Relaxed structures: IrFe8

In IrFe8, every Fe atom was replaced by Co, Pd or Pt. Each began in the structure of IrFe8, and the atoms and the lattice relaxed within its symmetry.

IrFe8 (I4/mmm), spin-polarized, relaxed in HSE06 (doubtful):
{"group": "I4/mmm", "cell": {"a": 7.533, "c": 4.126}, "sites": [["Fe", "8h", 0.1682, 0.1682, 0.5], ["Fe", "8i", 0, 0.3369, 0], ["Ir", "2a", 0, 0, 0]]}

IrCo8 (I4/mmm), spin-polarized, relaxed in r2SCAN:
{"group": "I4/mmm", "cell": {"a": 7.573, "c": 3.572}, "sites": [["Co", "8h", 0.1701, 0.1701, 0.5], ["Co", "8i", 0, 0.3372, 0], ["Ir", "2a", 0, 0, 0]]}

IrPd8 (I4/mmm), relaxed in HSE06:
{"group": "I4/mmm", "cell": {"a": 8.251, "c": 3.902}, "sites": [["Ir", "2a", 0, 0, 0], ["Pd", "8h", 0.1645, 0.1645, 0.5], ["Pd", "8i", 0, 0.3298, 0]]}

IrPd8 (I4/mmm), held on the lattice of IrFe8, relaxed in PBEsol:
{"group": "I4/mmm", "cell": {"a": 7.386, "c": 3.518}, "sites": [["Ir", "2a", 0, 0, 0], ["Pd", "8h", 0.1668, 0.1668, 0.5], ["Pd", "8i", 0, 0.3334, 0]]}

IrPd8 (I4/mmm), held on the lattice of IrFe8, relaxed in r2SCAN (doubtful: it relaxed to a cell whose proportions differ from the given one's by over 8%):
{"group": "I4/mmm", "cell": {"a": 7.44, "c": 4.05}, "sites": [["Ir", "2a", 0, 0, 0], ["Pd", "8h", 0.1663, 0.1663, 0.5], ["Pd", "8i", 0, 0.3333, 0]]}

IrPd8 (I4/mmm), held on the lattice of IrFe8, relaxed in HSE06 (doubtful: it relaxed to a cell whose proportions differ from the given one's by over 8%):
{"group": "I4/mmm", "cell": {"a": 7.534, "c": 4.124}, "sites": [["Ir", "2a", 0, 0, 0], ["Pd", "8h", 0.1661, 0.1661, 0.5], ["Pd", "8i", 0, 0.3328, 0]]}
